NaScTa2O6 (Fm-3m)

This crystal was built from KLaTa2O6 (Fm-3m; itself made from KLaNb2O6 by substitution) by replacing K by Na, then replacing La by Sc.

How was it computed?
VASP relaxed the cell in PBEsol, with PBE PAW potentials (O, Na_pv, Sc_sv, Ta_pv), a 520 eV cutoff, Gaussian smearing of 0.1 eV. A copy was also relaxed with the machine-learned potential MACE-MPA-0.

Computing times, on virtual CPUs of a shared Intel Xeon server
Method | k-points | One run
PBEsol (VASP) | 7×7×7 | 95 s on 1 CPU
MACE-MPA-0 | n/a | under 1 s on 1 CPU
One run is the wall time to compute the 10-atom cell from scratch, at fixed geometry with those k-points, plus any analysis of its bands, orbitals and charges, which differs between methods.

A machine-learned potential finds that this structure, once disturbed, distorts and gains at least 169 meV per atom. The density of states is a broadened average over interpolated bands, and can be 20% or more from the value at the Fermi level itself.

Where are the atoms?
data_NaScTa2O6
_symmetry_space_group_name_H-M 'Fm-3m'
_symmetry_Int_Tables_number 225
_cell_length_a 7.905
_cell_length_b 7.905
_cell_length_c 7.905
_cell_angle_alpha 90
_cell_angle_beta 90
_cell_angle_gamma 90
loop_
_atom_site_label
_atom_site_fract_x
_atom_site_fract_y
_atom_site_fract_z
O1 0 0.25 0.25
Na1 0 0 0
Sc1 0 0 0.5
Ta1 0.25 0.25 0.25

What does the calculation predict?
Method | Formation energy (eV/atom) | Volume per atom (Å³) | Bulk modulus (GPa) | Density of states at E_F (states/eV per atom)
PBEsol | −2.574 | 12.35 | n/a | 0.53
MACE-MPA-0 | −2.638 | 12.64 | 207 | n/a

It has no band gap in PBEsol, and the states at the Fermi level are mainly Sc d and Ta d.

What is known of its stability?
At 0 K, MACE-MPA-0 finds it unstable, with imaginary vibration at the zone centre (down to 270i cm⁻¹).